Ta2Co9Ni (P4/mmm)

This crystal was derived from Ta2Pt9Ni (P4/mmm) by replacing Pt by Co.

Method
PBEsol: plane-wave DFT, gave the structure
HSE06: hybrid DFT, relaxed for itself
SevenNet-0: machine-learned potential, relaxed for itself
r2SCAN: meta-GGA DFT, relaxed for itself

Computing times, on virtual CPUs of a shared Intel Xeon server
Method | k-points | One run
PBEsol | 8×8×3 | 86 s on 1 CPU
r2SCAN | 8×8×3 | 2.3 min on 1 CPU
HISS | 8×8×3 | 79 s on 16 CPUs
HSE06 | 8×8×3 | 1.8 min on 16 CPUs
SevenNet-0 | n/a | under 1 s on 1 CPU
One run is the wall time to compute the 12-atom cell from scratch, at fixed geometry with those k-points, plus any analysis of its bands, orbitals and charges, which differs between methods.

HSE06 tends to make a metal's bands too wide and its moments too large, so a GGA is often nearer to measurement. The density of states is a broadened average over interpolated bands, and can be 20% or more from the value at the Fermi level itself. Bulk Ta2Co9Ni was computed with parallel spins. At its relaxed geometry under PBEsol, the lower of two antiparallel starts ends within 15 meV per magnetic atom, so the true order is left open.

Structure
The crystal is tetragonal (P4/mmm). Its primitive cell in POSCAR format:
Ta2Co9Ni
1.0
3.5617 0 0
0 3.5617 0
0 0 10.6868
Ni Ta Co
1 2 9
Direct
0 0 0
0 0 0.3311
0 0 0.6689
0.5 0.5 0
0 0.5 0.5
0.5 0 0.5
0.5 0.5 0.3294
0.5 0.5 0.6706
0 0.5 0.1546
0 0.5 0.8454
0.5 0 0.1546
0.5 0 0.8454

Properties
Property | PBEsol | HSE06 | SevenNet-0 | r2SCAN
Formation energy (eV/atom) | −0.136 | −0.058 | −0.141 | −0.049
Spin moment per atom (μB) | 0.78 | 0.94 | n/a | 0.88
Volume per atom (Å³) | 11.30 | 12.14 | 11.68 | 11.56
Bulk modulus (GPa) | 247 | n/a | 207 | 224
Density of states within 0.4 eV of E_F (states/eV per atom) | 1.12 | 0.27 | n/a | 0.70
Shear modulus (GPa) | 117 | n/a | 67 | 105
Debye temperature from elasticity (K) | 469 | n/a | 359 | 447
Highest phonon at Γ (cm⁻¹) | 275 | n/a | 247 | 276

It has no band gap in PBEsol, and the states at the Fermi level are mainly Co d. It has none in HSE06 either.

Stability
At 0 K, PBEsol finds no imaginary vibration at the zone centre.